Computed properties of Si3GeC2 (Pm)

Si3GeC2 was derived from SiGe (Pm; itself made from Ge by substitution) by replacing 66.7% of the Ge by C in an ordered pattern.

We optimised the atoms and lattice with plane-wave PBE in VASP, keeping the symmetry. For comparison we relaxed it with the machine-learned potential PET-OMat-S.

Computing times, on virtual CPUs of a shared server
Method | k-points | One run
PBE (VASP) | 5×8×3 | 2.3 min on 2 CPUs
r2SCAN (VASP) | 5×8×3 | 8.2 min on 1 CPU
PET-OMat-S | n/a | under 1 s on 1 CPU
One run is the wall time to compute the 12-atom cell from scratch, at fixed geometry with those k-points, plus any analysis of its bands, orbitals and charges, which differs between methods.

The density of states is a broadened average over interpolated bands, and can be 20% or more from the value at the Fermi level itself. The formation energy's elemental references include diamond-cubic C.

Method | Formation energy (eV/atom) | Volume per atom (Å³) | Bulk modulus (GPa) | Density of states within 0.4 eV of E_F (states/eV per atom)
PBE | 0.315 | 13.82 | n/a | 0.11
PET-OMat-S | 0.295 | 13.82 | 134 | n/a

It has no band gap in PBE.

At 0 K, PET-OMat-S finds no imaginary vibration in a supercell of 24 atoms. In PBE it is unstable against its elements.

data_Si3GeC2
_symmetry_space_group_name_H-M 'Pm'
_symmetry_Int_Tables_number 6
_cell_length_a 5.932
_cell_length_b 3.329
_cell_length_c 8.398
_cell_angle_alpha 90
_cell_angle_beta 91.07
_cell_angle_gamma 90
loop_
_atom_site_label
_atom_site_fract_x
_atom_site_fract_y
_atom_site_fract_z
Si1 0.052 0 0.9628
Si2 0.4689 0.5 0.0293
Si3 0.6736 0 0.9223
Si4 0.6633 0 0.652
Si5 0.9958 0 0.23
Si6 0.1795 0.5 0.664
C1 0.1899 0.5 0.8978
C2 0.8313 0.5 0.5896
Ge1 0.792 0.5 0.3467
C3 0.337 0 0.5912
Ge2 0.3389 0 0.3527
C4 0.4779 0.5 0.2615